Crystal record: Y2AgSn (Amm2)

Y2AgSn was built from Y2AgSi (Amm2) by replacing Si by Sn.

r2SCAN: meta-GGA DFT (our DFT code), gave the structure
HSE06: hybrid DFT (our DFT code), relaxed for itself

Computing times, on virtual CPUs of a shared AMD EPYC server
Method | k-points | One run
r2SCAN (our DFT code) | 8×9×9 | 76 s on 1 CPU
MS-PBEl (VASP) | 8×9×9 | not given
SCAN (GPAW) | 8×9×9 | not given
HSE06 (our DFT code) | 7×7×7 | 49 s on 4 CPUs
HSE03 (our DFT code) | 7×7×7 | 48 s on 4 CPUs
One run is the wall time to compute the 4-atom cell from scratch, at fixed geometry with those k-points, plus any analysis of its bands, orbitals and charges, which differs between methods.

The plasma energy is the unscreened one, from the bands' slopes on the Fermi surface, which was sampled on a fine grid of its own, and not on the k-mesh. It is not the plasmon's energy, which is shifted by transitions between bands. Among metals that have been measured, Drude fits to optical data mostly come within 10% of such values for simple and noble metals. They are up to about 40% lower for transition metals and their compounds, and lower still for strongly correlated ones. The mean over directions is a root mean square. The resistivity is only the part that phonons cause in a perfect, ordered crystal, by the Boltzmann equation with harmonic phonons and no thermal expansion. In tests, half of 74 compounds measured 1.1 to 2 times r2SCAN's value, or 1.2 to 2.1 times PBEsol's, in part from their defects. A quarter measured more, carbides often several times as much, and a few about a third less than was computed. The mean over directions is the inverse of the mean conductivity, and is near a polycrystal's value. HSE06 tends to make a metal's bands too wide and its moments too large, so a GGA is often nearer to measurement.

data_Y2AgSn
_symmetry_space_group_name_H-M 'Amm2'
_symmetry_Int_Tables_number 38
_cell_length_a 4.448
_cell_length_b 4.224
_cell_length_c 11.326
_cell_angle_alpha 90
_cell_angle_beta 90
_cell_angle_gamma 90
loop_
_atom_site_label
_atom_site_fract_x
_atom_site_fract_y
_atom_site_fract_z
Sn1 0.5 0 0.5561
Y1 0 0 0.9968
Y2 0.5 0 0.2762
Ag1 0 0 0.7221

Formation energy (eV/atom): r2SCAN gives −0.620, HSE06 gives −0.625
Volume per atom (Å³): r2SCAN gives 26.60, HSE06 gives 26.75
Resistivity from phonons at 300 K (mean over directions), in μΩ cm: r2SCAN gives 43.0
Drude plasma energy (mean over directions), in eV: r2SCAN gives 2.60

It has no band gap in r2SCAN. It has none in HSE06 or HSE03 either. LDA in the program GPAW disagrees on the volume per atom, giving 24.64 Å³.

At 0 K, r2SCAN finds no imaginary vibration in a supercell of 192 atoms.